Relaxed structures: Zn5S4Te

Films of Zn5S4Te with (100) faces were cut to different thicknesses. Each has the bulk's composition, and bare surfaces. Indices refer to the conventional cell of the ordered crystal (I-4m2). On the cubic axes of the simpler crystal in which S and Te aren't told apart, (100) is of the type {110}. The in-plane lattice was held at the bulk's, and all atoms relaxed.

Zn5S4Te (I-4m2), relaxed in PBE (Quantum ESPRESSO):
{"group": "I-4m2", "cell": {"a": 3.965, "c": 27.776}, "sites": [["S", "4f", 0, 0.5, 0.0472], ["S", "4f", 0, 0.5, 0.6417], ["Te", "2c", 0, 0.5, 0.25], ["Zn", "2b", 0, 0, 0.5], ["Zn", "4e", 0, 0, 0.0944], ["Zn", "4e", 0, 0, 0.3109]]}

The (100) surface of Zn5S4Te (I-4m2), 4.0 Å film, relaxed in PBE (Quantum ESPRESSO):
20
Lattice="3.9647 0 0 0 27.7764 0 0 0 14.9837" pbc="T T F"
Te 0 6.67 5.68
S 0 18.018 6.348
S 0 23.166 6.539
S 0 1.344 6.586
S 0 12.242 6.711
Zn 1.982 5.608 6.925
Zn 1.982 17.045 7.037
Zn 1.982 0.34 7.19
Zn 1.982 11.272 7.37
Zn 1.982 22.346 7.416
Zn 0 8.458 7.567
Zn 0 25.16 7.613
Zn 0 14.228 7.794
Zn 0 3.157 7.947
Zn 0 19.496 8.058
S 1.982 26.13 8.272
S 1.982 9.277 8.445
S 1.982 15.232 8.397
S 1.982 4.13 8.636
Te 1.982 20.558 9.303

The (100) surface of Zn5S4Te (I-4m2), 6.0 Å film, relaxed in PBE (Quantum ESPRESSO):
30
Lattice="3.9647 0 0 0 27.7764 0 0 0 16.9673" pbc="T T F"
Te 0 6.98 6.115
S 0 1.346 6.439
S 0 12.421 6.44
S 0 17.754 6.447
S 0 23.837 6.421
Zn 1.982 22.741 6.818
Zn 1.982 0.284 6.908
Zn 1.982 5.583 6.904
Zn 1.982 11.361 6.92
Zn 1.982 16.691 6.915
Zn 0 2.539 8.484
S 1.982 3.9 8.484
Zn 0 8.26 8.484
S 1.982 9.638 8.484
Zn 0 13.621 8.484
S 1.982 14.972 8.484
Zn 0 18.956 8.484
Te 1.982 20.702 8.484
Zn 0 24.996 8.484
S 1.982 26.346 8.484
Zn 1.982 11.361 10.048
Zn 1.982 0.284 10.06
Zn 1.982 5.583 10.063
Zn 1.982 16.691 10.053
Zn 1.982 22.741 10.149
S 0 1.346 10.528
S 0 12.421 10.527
S 0 17.754 10.521
S 0 23.837 10.546
Te 0 6.98 10.852

The (100) surface of Zn5S4Te (I-4m2), 7.9 Å film, relaxed in PBE (Quantum ESPRESSO):
40
Lattice="3.9647 0 0 0 27.7764 0 0 0 18.951" pbc="T T F"
S 0 17.693 6.074
Te 0 6.829 6.341
S 0 24.068 6.275
S 0 12.272 6.383
Zn 1.982 22.962 6.636
S 0 1.452 6.705
Zn 1.982 16.704 6.696
Zn 1.982 11.301 7.042
Zn 1.982 0.4 7.214
Zn 1.982 5.567 7.364
Zn 0 19.097 7.922
Te 1.982 20.805 8.106
Zn 0 13.708 8.215
S 1.982 15.041 8.294
Zn 0 25.065 8.388
Zn 0 8.326 8.518
S 1.982 26.375 8.649
Zn 0 2.606 8.727
S 1.982 9.675 8.678
S 1.982 3.929 8.964
S 0 17.818 9.987
Zn 1.982 16.494 10.224
S 0 12.487 10.302
S 0 23.563 10.273
Zn 1.982 22.214 10.433
Zn 1.982 11.177 10.564
S 0 1.153 10.657
Zn 1.982 27.596 10.736
Te 0 6.917 10.845
Zn 1.982 5.209 11.029
Zn 0 19.455 11.587
Zn 0 14.288 11.737
Zn 0 25.189 11.909
S 1.982 15.341 12.246
Zn 0 2.816 12.255
Zn 0 9.074 12.315
Te 1.982 20.717 12.61
S 1.982 26.161 12.568
S 1.982 10.18 12.676
S 1.982 3.805 12.877
